Relaxed structures: Nb2Mn3Si

In Nb2Mn3Si, every Nb atom was replaced by V, Mo or Ta. Each began in the structure of Nb2Mn3Si, and the atoms and the lattice relaxed within its symmetry.

Nb2Mn3Si (R-3m), spin-polarized, relaxed in WC (GPAW):
{"group": "R-3m", "cell": {"a": 4.802, "c": 11.792}, "sites": [["Mn", "9d", 0, 0.5, 0.5], ["Nb", "6c", 0, 0, 0.3765], ["Si", "3a", 0, 0, 0]]}

Nb2Mn3Si (R-3m), spin-polarized, relaxed in OFR2 (VASP):
{"group": "R-3m", "cell": {"a": 4.805, "c": 11.798}, "sites": [["Mn", "9d", 0, 0.5, 0.5], ["Nb", "6c", 0, 0, 0.376], ["Si", "3a", 0, 0, 0]]}

V2Mn3Si (R-3m), spin-polarized, relaxed in PBEsol (our DFT code):
{"group": "R-3m", "cell": {"a": 4.609, "c": 11.418}, "sites": [["Mn", "9d", 0, 0.5, 0.5], ["Si", "3a", 0, 0, 0], ["V", "6c", 0, 0, 0.377]]}

V2Mn3Si (R-3m), spin-polarized, relaxed in r2SCAN+rVV10 (our DFT code) (doubtful):
{"group": "R-3m", "cell": {"a": 4.745, "c": 11.516}, "sites": [["Mn", "9d", 0, 0.5, 0.5], ["Si", "3a", 0, 0, 0], ["V", "6c", 0, 0, 0.3749]]}

Mo2Mn3Si (R-3m), spin-polarized, relaxed in PBEsol (our DFT code):
{"group": "R-3m", "cell": {"a": 4.7, "c": 11.554}, "sites": [["Mn", "9d", 0, 0.5, 0.5], ["Mo", "6c", 0, 0, 0.3761], ["Si", "3a", 0, 0, 0]]}

Mo2Mn3Si (R-3m), spin-polarized, relaxed in r2SCAN+rVV10 (our DFT code):
{"group": "R-3m", "cell": {"a": 4.734, "c": 11.703}, "sites": [["Mn", "9d", 0, 0.5, 0.5], ["Mo", "6c", 0, 0, 0.3756], ["Si", "3a", 0, 0, 0]]}

Ta2Mn3Si (R-3m), spin-polarized, relaxed in PBEsol (our DFT code):
{"group": "R-3m", "cell": {"a": 4.793, "c": 11.713}, "sites": [["Mn", "9d", 0, 0.5, 0.5], ["Si", "3a", 0, 0, 0], ["Ta", "6c", 0, 0, 0.3762]]}

Ta2Mn3Si (R-3m), spin-polarized, relaxed in WC (GPAW):
{"group": "R-3m", "cell": {"a": 4.808, "c": 11.744}, "sites": [["Mn", "9d", 0, 0.5, 0.5], ["Si", "3a", 0, 0, 0], ["Ta", "6c", 0, 0, 0.3762]]}

Ta2Mn3Si (R-3m), spin-polarized, relaxed in OFR2 (VASP):
{"group": "R-3m", "cell": {"a": 4.804, "c": 11.74}, "sites": [["Mn", "9d", 0, 0.5, 0.5], ["Si", "3a", 0, 0, 0], ["Ta", "6c", 0, 0, 0.3759]]}

Ta2Mn3Si (R-3m), spin-polarized, relaxed in r2SCAN+rVV10 (our DFT code):
{"group": "R-3m", "cell": {"a": 4.84, "c": 11.776}, "sites": [["Mn", "9d", 0, 0.5, 0.5], ["Si", "3a", 0, 0, 0], ["Ta", "6c", 0, 0, 0.3755]]}

Ta2Mn3Si (R-3m), spin-polarized, relaxed in HSE06 (our DFT code) (doubtful):
{"group": "R-3m", "cell": {"a": 5.117, "c": 12.053}, "sites": [["Mn", "9d", 0, 0.5, 0.5], ["Si", "3a", 0, 0, 0], ["Ta", "6c", 0, 0, 0.372]]}

Mo2Mn3Si (R-3m), held on the lattice of Nb2Mn3Si, spin-polarized, relaxed in r2SCAN (our DFT code):
{"group": "R-3m", "cell": {"a": 4.881, "c": 11.886}, "sites": [["Mn", "9d", 0, 0.5, 0.5], ["Mo", "6c", 0, 0, 0.3751], ["Si", "3a", 0, 0, 0]]}

Mo2Mn3Si (R-3m), held on the lattice of Nb2Mn3Si, spin-polarized, relaxed in PBEsol (our DFT code):
{"group": "R-3m", "cell": {"a": 4.79, "c": 11.771}, "sites": [["Mn", "9d", 0, 0.5, 0.5], ["Mo", "6c", 0, 0, 0.3763], ["Si", "3a", 0, 0, 0]]}

Mo2Mn3Si (R-3m), held on the lattice of Nb2Mn3Si, spin-polarized, relaxed in r2SCAN+rVV10 (our DFT code):
{"group": "R-3m", "cell": {"a": 4.861, "c": 11.855}, "sites": [["Mn", "9d", 0, 0.5, 0.5], ["Mo", "6c", 0, 0, 0.3754], ["Si", "3a", 0, 0, 0]]}
